Relaxed structures from a DFT study of SiGe (F-43m) with C on 3.7% of the Si sites (8.7×10²⁰ cm⁻³); ordered alloy, periodic array of neutral dopants, at the undoped r2SCAN lattice

They can include metastable forms, forms that only their symmetry keeps from distorting, and reference structures, such as a clean host or a free molecule. Many lattices were held, and may come from another functional.

A doped cell (Ge27Si26C), relaxed in r2SCAN on the undoped crystal's lattice:
{"group": "F-43m", "cell": {"a": 16.64}, "sites": [["C", "4c", 0.25, 0.25, 0.25], ["Ge", "4a", 0, 0, 0], ["Ge", "16e", 0.1667, 0.1667, 0.6667], ["Ge", "16e", 0.176, 0.176, 0.324], ["Ge", "24f", 0, 0, 0.3334], ["Ge", "48h", 0, 0.1665, 0.8335], ["Si", "16e", 0.0833, 0.0833, 0.9167], ["Si", "16e", 0.0833, 0.0833, 0.5833], ["Si", "24g", 0.0832, 0.25, 0.75], ["Si", "48h", 0.0857, 0.0857, 0.2495]]}
